Trigonal HgAsN from first principles

This crystal was built from HgAsP (P3m1) by replacing P by N.

The geometry is from PBEsol (our DFT code, 420 eV cutoff) under symmetry constraints. Values from the hybrid HSE06 (our DFT code), the machine-learned potential PET-OMat-S and r2SCAN (GPAW) follow a separate relaxation.

Computing times, on virtual CPUs of a shared AMD EPYC server
Method | k-points | One run
PBEsol (our DFT code) | 12×12×5 | 19 s on 1 CPU
r2SCAN (GPAW) | 12×12×5 | not given
HSE06 (our DFT code) | 11×11×5 | 59 s on 2 CPUs
HSE06 (VASP) | 12×12×6 | not given
RPA@r2SCAN (VASP) | n/a | not given
PET-OMat-S | n/a | 3.3 s on 1 CPU
One run is the wall time to compute the 3-atom cell from scratch, at fixed geometry with those k-points, plus any analysis of its bands, orbitals and charges, which differs between methods. HSE06 (VASP) takes its exact exchange from every second k-point along each axis. The RPA's time for a cell covers about twenty starts of its program, on the primitive cell and several k-meshes, which count as one run.

A machine-learned potential finds that this structure, once disturbed, distorts and gains at least 35 meV per atom. PBEsol: This metal's shear constants change too much with the k-mesh or smearing to give. The Fermi velocity is from interpolated bands, which at times puts it 10 to 20% too low. HSE06 tends to make a metal's bands too wide and its moments too large, so a GGA is often nearer to measurement. The density of states is a broadened average over interpolated bands, and can be 20% or more from the value at the Fermi level itself.

The crystal is trigonal (P3m1). Its primitive cell in fractional coordinates:
a, b, c = 2.964, 2.964, 6.928 Å; α, β, γ = 90°, 90°, 120°
N 0.6667 0.3333 0.5864
As 0.3333 0.6667 0.4464
Hg 0 0 0.9894

Method | Formation energy (eV/atom) | Volume per atom (Å³) | Density of states at E_F (states/eV per atom) | Mean Fermi velocity (10⁵ m/s)
PBEsol | 0.390 | 17.57 | 0.21 | 3.9
HSE06 | 0.493 | 19.17 | 0.23 | 5.0
PET-OMat-S | 0.407 | 20.64 | n/a | n/a
r2SCAN | 0.451 | 18.50 | 0.26 | 4.1

It has no band gap in PBEsol, and the states at the Fermi level are mainly Hg s, N p and As p. It has none in HSE06 either. Local-orbital LDA in the program SIESTA disagrees on the formation energy, giving 0.231 eV/atom.

At 0 K, PET-OMat-S finds almost no stiffness against one strain. In PBEsol it is unstable against its elements. The RPA's numerical error is about 5 meV per atom in a crystal with a clear gap and 15 in one without, or at times three times that, so it doesn't resolve smaller differences. In RPA@r2SCAN (VASP), at the PBEsol geometry and so with some strain energy, this crystal's formation energy from the elements is 0.451 eV/atom.